Trigonal Ag6AsPO6 from first principles

This crystal was derived from Ag3AsS3 (R3c) by replacing S by O, then replacing 50% of the As by P in an ordered pattern.

r2SCAN: meta-GGA DFT (VASP), gave the structure
HSE06@PBE: hybrid DFT (GPAW), at the r2SCAN geometry
PBEsol: plane-wave DFT (GPAW), relaxed for itself

Computing times, on virtual CPUs of a shared Intel Xeon server
Method | k-points | One run
r2SCAN (VASP) | 4×4×4 | not given
r2SCAN (GPAW) | 4×4×4 | 7.3 min on 8 CPUs
PBEsol (GPAW) | 4×4×4 | 3.4 min on 2 CPUs
r2SCAN+D4 (VASP) | 4×4×4 | not given
HSE06@PBE (GPAW) | 3×3×3 | 3.6 min on 8 CPUs
One run is the wall time to compute the 14-atom cell from scratch, at fixed geometry with those k-points, plus any analysis of its bands, orbitals and charges, which differs between methods.

The formation energy's elemental references include orthorhombic P.

The crystal is trigonal (R3). Its primitive cell in extended XYZ format, in Å:
14
Lattice="-4.033 2.3285 3.451 0 -4.6569 3.451 4.033 2.3285 3.451" pbc="T T T"
O 0.031 1.454 4.695
O 1.244 -0.754 4.695
O -2.65 1.594 3.079
O -1.275 -0.7 4.695
O -0.055 -3.092 3.079
O 2.705 1.498 3.079
P 0 0 4.101
As 0 0 9.197
Ag 1.657 -0.076 6.911
Ag -3.184 0.955 5.259
Ag -0.894 -1.397 6.911
Ag 2.419 2.28 5.259
Ag -0.763 1.473 6.911
Ag 0.764 -3.235 5.259

Method | Band gap (eV) | Formation energy (eV/atom) | Volume per atom (Å³) | Harmonic-mean electron mass (m_e)
r2SCAN | 1.69 | −0.819 | 13.89 | 0.768
HSE06@PBE | 2.32 | n/a | n/a | n/a
PBEsol | 1.58 | −0.657 | 13.56 | 0.960

In r2SCAN the gap is indirect; the valence edge is mainly O p and Ag d; the conduction edge is mainly Ag s and Ag d.

At 0 K, the machine-learned potential MACE-MPA-0 finds no imaginary vibration at the zone centre. Its r2SCAN energy of mixing from Ag3AsO3 and Ag3PO3 in the R3c structure is +7 meV/atom.